Computed properties of Pd3In (Fm-3m)

Pd3In was derived from Pd3Sn (Pm-3m) by replacing Sn by Al, then relaxing it anew from a structure of space group Fm-3m, then replacing Al by In.

The geometry is from r2SCAN (VASP, 500 eV cutoff) under symmetry constraints. Single-point runs followed with the hybrid HSE06 (VASP) and RPA@r2SCAN (VASP). Values from PBEsol (Quantum ESPRESSO) follow a separate relaxation.

Computing times, on virtual CPUs of a shared Intel Xeon server
Method | k-points | One run
r2SCAN (VASP) | 11×11×11 | not given
r2SCAN (GPAW) | 11×11×11 | 5.7 min on 2 CPUs
PBEsol (Quantum ESPRESSO) | 11×11×11 | not given
SCAN+rVV10 (VASP) | 11×11×11 | not given
MS2 (VASP) | 11×11×11 | not given
HSE06 (VASP) | 10×10×10 | not given
RPA@r2SCAN (VASP) | n/a | not given
PBEsol+DMFT (w2dynamics) | 16×16×16 | not given
One run is the wall time to compute the 4-atom cell from scratch, at fixed geometry with those k-points, plus any analysis of its bands, orbitals and charges, which differs between methods. HSE06 (VASP) takes its exact exchange from every second k-point along each axis. The RPA's time for a cell covers about twenty starts of its program, on the primitive cell and several k-meshes, which count as one run. DMFT's k-points and times are for primitive cells, which can have fewer atoms, and one run covers its bands and all the iterations of its loop.

A machine-learned potential finds that this structure, once disturbed, distorts and gains at least 29 meV per atom. The RPA's numerical error is about 5 meV per atom in a crystal with a clear gap and 15 in one without, or at times three times that, so it doesn't resolve smaller differences. The Fermi velocity is from interpolated bands, which at times puts it 10 to 20% too low. HSE06 tends to make a metal's bands too wide and its moments too large, so a GGA is often nearer to measurement. The density of states is a broadened average over interpolated bands, and can be 20% or more from the value at the Fermi level itself.

Formation energy (eV/atom): r2SCAN gives −0.461, PBEsol gives −0.438, RPA@r2SCAN gives −0.511
Volume per atom (Å³): r2SCAN gives 16.12, PBEsol gives 15.70
Density of states at E_F (states/eV per atom): r2SCAN gives 0.38, HSE06 gives 0.29, PBEsol gives 0.40
Highest phonon at Γ (cm⁻¹): PBEsol gives 191
Mean Fermi velocity (10⁵ m/s): r2SCAN gives 7.1, HSE06 gives 8.9, PBEsol gives 6.7

It has no band gap in r2SCAN, and the states at the Fermi level are mainly Pd d. It has none in HSE06 either. Dynamical mean-field theory (PBEsol+DMFT in w2dynamics; U = 5.1 eV and J = 0.7 eV on Pd d) describes the paramagnet at 600 K. Such results depend on U and J. The paramagnet is a Fermi liquid. It has a mass enhancement of 1.0 and no large unscreened d moment.

At 0 K, PBEsol finds no imaginary vibration at the zone centre, though the machine-learned potential PET-OMat-S finds it unstable against strain.

The crystal is cubic (Fm-3m). Its primitive cell in POSCAR format:
Pd3In
1.0
0 3.1829 3.1829
3.1829 0 3.1829
3.1829 3.1829 0
Pd In
3 1
Direct
0 0 0
0.25 0.25 0.25
0.75 0.75 0.75
0.5 0.5 0.5